Relaxed structures: CsMnSb

One point defect at a time was put into CsMnSb: Sb vacancy; Mn interstitial; B interstitial. The perfect cell has 24 atoms. Its lattice was held, and the atoms relaxed.

CsMnSb (P4/nmm), spin-polarized, relaxed in PBEsol:
{"group": "P4/nmm", "origin": 2, "cell": {"a": 4.575, "c": 9.096}, "sites": [["Cs", "2c", 0.25, 0.25, 0.652], ["Mn", "2a", 0.25, 0.75, 0], ["Sb", "2c", 0.25, 0.25, 0.1598]]}

A neutral Sb vacancy in CsMnSb (P4/nmm), 24-atom cell, spin-polarized, relaxed in PBEsol:
23
Lattice="0 9.1503 0 -9.1503 0 0 4.5752 4.5752 9.0958" pbc="T T T"
Mn -2.288 2.35 0.003
Mn -2.288 6.8 0.003
Mn -6.863 1.965 0.067
Mn -6.863 7.185 0.067
Mn -8.944 9.15 0.073
Mn -4.782 9.15 0.073
Sb -6.863 4.575 1.309
Sb -2.288 9.15 1.369
Sb -2.288 4.575 1.57
Cs -4.644 2.231 3.087
Cs 0.068 2.231 3.087
Cs -4.644 6.92 3.087
Cs 0.068 6.92 3.087
Cs -2.288 4.575 5.868
Cs 2.288 4.575 5.946
Cs -2.288 9.15 5.985
Cs 2.288 9.15 5.994
Sb -4.572 6.85 7.659
Sb -0.003 6.85 7.659
Sb -4.572 11.45 7.659
Sb -0.003 11.45 7.659
Mn 0.084 9.15 9.091
Mn 4.491 9.15 9.091

A neutral Mn interstitial in CsMnSb (P4/nmm), 24-atom cell, spin-polarized, relaxed in PBEsol:
25
Lattice="0 9.1503 0 -9.1503 0 0 4.5752 4.5752 9.0958" pbc="T T T"
Mn -0.147 0.029 0.014
Mn -0.147 4.547 0.014
Mn -4.629 0.082 0.117
Mn -2.045 2.288 0.104
Mn -4.629 4.494 0.117
Mn -6.963 6.863 0.13
Mn -2.273 6.863 0.163
Mn 0.422 2.288 0.986
Sb -7.019 4.444 1.508
Sb -7.019 9.281 1.508
Sb -2.31 4.53 1.598
Sb -2.31 9.196 1.598
Cs -4.684 6.863 3.159
Cs -4.656 2.288 3.258
Cs -0.012 6.863 3.26
Cs -0.246 2.288 3.811
Cs 2.288 4.5 5.963
Cs 2.288 9.225 5.963
Cs -2.241 4.575 6.054
Cs -2.241 9.151 6.054
Sb -4.522 6.863 7.49
Sb 0.266 6.863 7.649
Sb -4.615 11.438 7.706
Sb -0.027 11.438 7.872
Mn -2.005 6.863 8.948

A neutral B interstitial in CsMnSb (P4/nmm), 24-atom cell, spin-polarized, relaxed in PBEsol:
25
Lattice="0 9.1503 0 -9.1503 0 0 4.5752 4.5752 9.0958" pbc="T T T"
Mn -9.046 0.214 0.156
Mn -6.947 2.312 0.156
Mn -1.994 2.312 0.156
Mn -9.046 4.411 0.156
Mn -4.47 4.634 0.222
Mn -6.724 6.887 0.222
Mn -2.217 6.887 0.222
Mn -4.47 9.141 0.222
B 0.105 2.312 0.479
Sb -6.775 4.582 1.628
Sb -2.166 4.582 1.628
Sb -6.775 9.193 1.628
Sb -2.166 9.193 1.628
Cs -4.47 2.312 3.308
Cs -4.47 6.887 3.333
Cs 0.105 6.887 3.305
Cs 0.105 2.312 3.484
Cs -2.105 4.523 6.084
Cs 2.315 4.523 6.084
Cs -2.105 9.251 6.084
Cs 2.315 9.251 6.084
Sb -4.47 6.887 7.352
Sb 0.105 11.463 7.835
Sb 0.105 6.887 7.935
Sb -4.47 11.463 7.933
